Tetragonal Ba2CaTcO6 from first principles

This crystal was built from Ba2CaReO6 (I4/m) by replacing Re by Tc.

PBEsol: plane-wave DFT (our DFT code), gave the structure
PET-OMat-S: machine-learned potential, relaxed for itself
SCAN+rVV10: meta-GGA DFT (VASP), relaxed for itself
r2SCAN: meta-GGA DFT (VASP), relaxed for itself

Computing times, on virtual CPUs of a shared AMD EPYC server
Method | k-points | One run
PBEsol (our DFT code) | 7×7×7 | 65 s on 1 CPU
SCAN+rVV10 (VASP) | 7×7×7 | not given
r2SCAN (VASP) | 7×7×7 | not given
HSE06 (our DFT code) | 7×7×7 | 48 s on 8 CPUs
PET-OMat-S | n/a | under 1 s on 1 CPU
One run is the wall time to compute the 10-atom cell from scratch, at fixed geometry with those k-points, plus any analysis of its bands, orbitals and charges, which differs between methods.

The relaxed crystal lies within 0.1 Å of the higher symmetry Fm-3m. In a test of crystals so near a higher symmetry, about one in twenty had stopped over 1 meV per atom short of its minimum. SCAN+rVV10 is the meta-GGA SCAN with nonlocal correlation for dispersion forces. The density of states is a broadened average over interpolated bands, and can be 20% or more from the value at the Fermi level itself. A review of the runs doubts the volume per atom from PBEsol (our DFT code), as the cell's symmetry or starting geometry may have kept it from a lower structure.

Property | PBEsol | PET-OMat-S | SCAN+rVV10 | r2SCAN
Formation energy (eV/atom) | −2.521 | n/a | −2.787 | −2.707
Volume per atom (Å³) | 14.25 | 14.99 | 14.39 | 14.58
Bulk modulus (GPa) | n/a | 110 | n/a | n/a
Density of states at E_F (states/eV per atom) | 0.51 | n/a | 0.54 | 0.56
Highest phonon at Γ (cm⁻¹) | 782 | 750 | n/a | 784

It has no band gap in PBEsol, and the states at the Fermi level are mainly Tc d and O p. It has none in HSE06 either. The hybrid HSE06 in the program VASP has no result, as it failed a test of convergence.

At 0 K, PBEsol finds it unstable, with imaginary vibration at the zone centre (down to 60i cm⁻¹).

The crystal is tetragonal (I4/m). Its primitive cell in extended XYZ format, in Å:
10
Lattice="-2.9313 2.9313 4.1464 2.9313 -2.9313 4.1464 2.9313 2.9313 -4.1464" pbc="T T T"
O 0 0 2.242
O 0 0 6.051
O 1.556 1.614 0
O 1.375 1.318 4.146
O 4.249 1.556 0
O -1.318 1.375 4.146
Ca 0 0 0
Ba 0 2.931 2.073
Ba 2.931 0 2.073
Tc 0 0 4.146